Computed properties of Co9CuPd2 (Immm)

This crystal was derived from Co3Pd (I4/mmm) by replacing 33.3% of the Pd by Cu in an ordered pattern.

Method
The DFT code relaxed the cell in r2SCAN, with the DFT code's soft PAW datasets, plane waves to 500 eV, Gaussian smearing of 0.1 eV. A copy was also relaxed with PBEsol and the machine-learned potential MACE-MPA-0.

Computing times, on virtual CPUs of a shared AMD EPYC server
Method | k-points | One run
r2SCAN | 8×8×8 | 2.7 min on 2 CPUs
PBEsol | 8×8×8 | 98 s on 2 CPUs
r2SCAN (second run) | 8×8×8 | 1.9 min on 2 CPUs
HSE06 | 8×8×8 | 2.5 min on 16 CPUs
HSE12s | 8×8×8 | 4.1 min on 16 CPUs
MACE-MPA-0 | n/a | under 1 s on 1 CPU
One run is the wall time to compute the 12-atom cell from scratch, at fixed geometry with those k-points, plus any analysis of its bands, orbitals and charges, which differs between methods.

r2SCAN tends to overstate a metal's moments. The density of states is a broadened average over interpolated bands, and can be 20% or more from the value at the Fermi level itself. Bulk Co9CuPd2 was computed with parallel spins. At its relaxed geometry under PBEsol, the lower of two antiparallel starts ends about 95 meV per magnetic atom higher, and no other order was tried.

Properties
Property | r2SCAN | PBEsol | MACE-MPA-0
Formation energy (eV/atom) | 0.049 | 0.098 | 0.094
Spin moment per atom (μB) | 1.50 | 1.33 | n/a
Volume per atom (Å³) | 11.71 | 11.28 | 11.90
Bulk modulus (GPa) | n/a | 222 | 184
Density of states within 0.4 eV of E_F (states/eV per atom) | 0.79 | 1.10 | n/a

It has no band gap in r2SCAN, and the states at the Fermi level are mainly Co d.

Stability
At 0 K, r2SCAN finds no imaginary vibration at the zone centre. In r2SCAN it is unstable against its elements.

Structure
The crystal is orthorhombic (Immm). Its primitive cell in POSCAR format:
Co9CuPd2
1.0
-3.6115 0 0
1.8058 -5.45 3.5704
-1.8058 5.45 3.5704
Co Cu Pd
9 1 2
Direct
0 0 0
0.3367 0.3367 0.6633
0.6633 0.6633 0.3367
0.8365 0.0907 0.4178
0.1635 0.4178 0.0907
0.5 0.7429 0.7429
0.5 0.2571 0.2571
0.8365 0.5822 0.9093
0.1635 0.9093 0.5822
0 0.5 0.5
0.3336 0.8336 0.1664
0.6664 0.1664 0.8336